Computed properties of Fe7Ga3 (C2/m)

The starting structure is a calculated one from the Open Quantum Materials Database.

Method
We optimised the atoms and lattice with plane-wave r2SCAN in our DFT code, keeping the symmetry. We then ran the hybrid HSE06 (our DFT code) on the result. For comparison we relaxed it with PBEsol (our DFT code).

Computing times, on virtual CPUs of a shared AMD EPYC server
Method | k-points | One run
r2SCAN (our DFT code) | 9×9×6 | 2.5 min on 2 CPUs
r2SCAN (VASP) | 9×9×6 | not given
PBEsol (our DFT code) | 9×9×6 | 81 s on 2 CPUs
r2SCAN+rVV10 (our DFT code) | 9×9×6 | 84 s on 2 CPUs
OFR2 (VASP) | 9×9×6 | not given
HSE06 (our DFT code) | 9×9×6 | 1.9 min on 16 CPUs
PBEsol+DMFT (w2dynamics) | 10×8×10 | not given
One run is the wall time to compute the 10-atom cell from scratch, at fixed geometry with those k-points, plus any analysis of its bands, orbitals and charges, which differs between methods. DMFT's k-points and times are for primitive cells, which can have fewer atoms, and one run covers its bands and all the iterations of its loop.

r2SCAN tends to overstate a metal's moments. HSE06 tends to make a metal's bands too wide and its moments too large, so a GGA is often nearer to measurement. The density of states is a broadened average over interpolated bands, and can be 20% or more from the value at the Fermi level itself. Bulk Fe7Ga3 was computed with parallel spins. At its relaxed geometry under PBEsol, the lower of two antiparallel starts ends about 35 meV per magnetic atom higher, and no other order was tried.

Structure
The crystal is monoclinic (C2/m). Its primitive cell in extended XYZ format, in Å:
10
Lattice="6.6085 -1.8324 0.1319 6.6085 1.8324 0.1319 -1.1852 0 5.0572" pbc="T T T"
Fe 0 0 0
Fe 1.911 0 3.127
Fe 10.121 0 2.194
Fe 5.056 0 1.056
Fe 6.976 0 4.265
Fe 4.505 0 3.61
Fe 7.527 0 1.711
Ga -0.593 0 2.529
Ga 2.467 0 0.655
Ga 9.565 0 4.666

Properties
Property | Method and value
Formation energy (eV/atom) | r2SCAN gives −0.106, PBEsol gives −0.129
Spin moment per atom (μB) | r2SCAN gives 1.73, HSE06 gives 1.91, PBEsol gives 1.53
Volume per atom (Å³) | r2SCAN gives 12.31, PBEsol gives 11.75
Bulk modulus (GPa) | PBEsol gives 183
Density of states at E_F (states/eV per atom) | r2SCAN gives 0.44, HSE06 gives 0.40, PBEsol gives 0.63
Shear modulus (GPa) | PBEsol gives 65

It has no band gap in r2SCAN, and the states at the Fermi level are mainly Fe d. It has none in HSE06 either. The machine-learned potential PET-OMat-S disagrees on the bulk modulus, giving 120 GPa. Dynamical mean-field theory (PBEsol+DMFT in w2dynamics; U = 6.6 eV and J = 0.82 eV on Fe d) describes the paramagnet at 600 K. Such results depend on U and J. The paramagnet is a bad metal, in which d electrons of Fe scatter too strongly to form quasiparticles, so it has no mass enhancement. It has unscreened d moments of up to 1.9 μB.

Stability
At 0 K, PBEsol finds no imaginary vibration at the zone centre.